Relaxed structures: Ta5Cr4

Biaxial strain was applied to Ta5Cr4 in the (110) plane. Positive strain is tensile. The atoms and the rest of the lattice relaxed, so that the only stress is the imposed one.

Ta5Cr4 (I4/mmm), -1% biaxial strain in the (110) plane, relaxed in r2SCAN (VASP):
{"group": "Fmmm", "cell": {"a": 3.063, "b": 13.12, "c": 13.402}, "sites": [["Cr", "8h", 0, 0.172, 0.5], ["Cr", "8i", 0, 0, 0.3289], ["Ta", "4a", 0, 0, 0], ["Ta", "16m", 0, 0.159, 0.1596]]}

Ta5Cr4 (I4/mmm), -1% biaxial strain in the (110) plane, relaxed in PBEsol (GPAW):
{"group": "Fmmm", "cell": {"a": 3.049, "b": 13.034, "c": 13.316}, "sites": [["Cr", "8h", 0, 0.1713, 0.5], ["Cr", "8i", 0, 0, 0.3294], ["Ta", "4a", 0, 0, 0], ["Ta", "16m", 0, 0.1598, 0.1603]]}

Ta5Cr4 (I4/mmm), -2% biaxial strain in the (110) plane, relaxed in r2SCAN (VASP):
{"group": "Fmmm", "cell": {"a": 3.032, "b": 12.988, "c": 13.555}, "sites": [["Cr", "8h", 0, 0.1726, 0.5], ["Cr", "8i", 0, 0, 0.3291], ["Ta", "4a", 0, 0, 0], ["Ta", "16m", 0, 0.1589, 0.1601]]}

Ta5Cr4 (I4/mmm), -2% biaxial strain in the (110) plane, relaxed in PBEsol (GPAW):
{"group": "Fmmm", "cell": {"a": 3.018, "b": 12.902, "c": 13.468}, "sites": [["Cr", "8h", 0, 0.1718, 0.5], ["Cr", "8i", 0, 0, 0.3295], ["Ta", "4a", 0, 0, 0], ["Ta", "16m", 0, 0.1596, 0.1607]]}

Ta5Cr4 (I4/mmm), -3% biaxial strain in the (110) plane, relaxed in r2SCAN (VASP):
{"group": "Fmmm", "cell": {"a": 3.001, "b": 12.855, "c": 13.701}, "sites": [["Cr", "8h", 0, 0.1731, 0.5], ["Cr", "8i", 0, 0, 0.3291], ["Ta", "4a", 0, 0, 0], ["Ta", "16m", 0, 0.1588, 0.1606]]}

Ta5Cr4 (I4/mmm), -3% biaxial strain in the (110) plane, relaxed in PBEsol (GPAW):
{"group": "Fmmm", "cell": {"a": 2.987, "b": 12.77, "c": 13.613}, "sites": [["Cr", "8h", 0, 0.1723, 0.5], ["Cr", "8i", 0, 0, 0.3295], ["Ta", "4a", 0, 0, 0], ["Ta", "16m", 0, 0.1595, 0.1611]]}

Ta5Cr4 (I4/mmm), -3% biaxial strain in the (110) plane, other dimensions held, relaxed in r2SCAN (VASP):
{"group": "Fmmm", "cell": {"a": 3.001, "b": 12.855, "c": 13.253}, "sites": [["Cr", "8h", 0, 0.1721, 0.5], ["Cr", "8i", 0, 0, 0.3288], ["Ta", "4a", 0, 0, 0], ["Ta", "16m", 0, 0.1593, 0.16]]}

Ta5Cr4 (I4/mmm), -3% biaxial strain in the (110) plane, other dimensions held, relaxed in PBEsol (GPAW):
{"group": "Fmmm", "cell": {"a": 2.987, "b": 12.77, "c": 13.165}, "sites": [["Cr", "8h", 0, 0.1715, 0.5], ["Cr", "8i", 0, 0, 0.3293], ["Ta", "4a", 0, 0, 0], ["Ta", "16m", 0, 0.16, 0.1607]]}
